Computed properties of Zr4PtIn2Ga (I4mm)

This crystal was built from Zr4AuIn3 (P4/mmm) by replacing Au by Pt, then replacing 33.3% of the In by Ga in an ordered pattern, then rearranging the In and Ga atoms into a pattern of space group I4mm.

We optimised the atoms and lattice with plane-wave r2SCAN in our DFT code, keeping the symmetry. We then ran the hybrid HSE06 (our DFT code) on the result. For comparison we relaxed it with PBEsol (our DFT code).

Computing times, on virtual CPUs of a shared AMD EPYC server
Method | k-points | One run
r2SCAN (our DFT code) | 8×8×8 | 4.1 min on 2 CPUs
r2SCAN (VASP) | 8×8×8 | not given
PBEsol (our DFT code) | 8×8×8 | 2.9 min on 2 CPUs
r2SCAN+SOC (our DFT code) | 8×8×8 | 3.3 min on 6 CPUs
HSE06 (our DFT code) | 8×8×8 | 3 min on 16 CPUs
HSE03 (our DFT code) | 8×8×8 | 2.8 min on 16 CPUs
One run is the wall time to compute the 16-atom cell from scratch, at fixed geometry with those k-points, plus any analysis of its bands, orbitals and charges, which differs between methods.

HSE06 tends to make a metal's bands too wide and its moments too large, so a GGA is often nearer to measurement. The density of states is a broadened average over interpolated bands, and can be 20% or more from the value at the Fermi level itself. The k-mesh alone can make changes of about 3% in the density of states, so its trend here is hardly resolved.

The crystal is tetragonal (I4mm). Its primitive cell in extended XYZ format, in Å:
16
Lattice="-3.1035 3.1035 0 -3.1035 -3.1035 0 3.1035 0 16.7953" pbc="T T T"
Zr 0 0 1.814
Zr -3.104 0 1.814
Zr 0 0 14.839
Zr -3.104 0 14.839
Zr 0 0 6.363
Zr -3.104 0 6.363
Zr 0 0 10.57
Zr -3.104 0 10.57
In -1.552 -1.552 8.462
In -1.552 -1.552 4.082
In -1.552 1.552 4.096
In -1.552 1.552 12.697
Ga -1.552 1.552 8.457
Ga -1.552 -1.552 12.727
Pt -1.552 1.552 16.629
Pt -1.552 1.552 0.042

At 0 K, the machine-learned potential PET-MAD-S 1.6 finds no imaginary vibration in a supercell of 64 atoms. In r2SCAN another ordering, of space group P4/mmm, lies 23 meV/atom lower.

Method | Formation energy (eV/atom) | Volume per atom (Å³) | Bulk modulus (GPa) | Density of states within 0.4 eV of E_F (states/eV per atom)
r2SCAN | −0.600 | 20.22 | n/a | 0.65
HSE06 | n/a | n/a | n/a | 0.54
PBEsol | −0.568 | 19.59 | 117 | 0.70

It has no band gap in r2SCAN, and the states at the Fermi level are mainly Zr d. It has none in HSE06 or HSE03 either.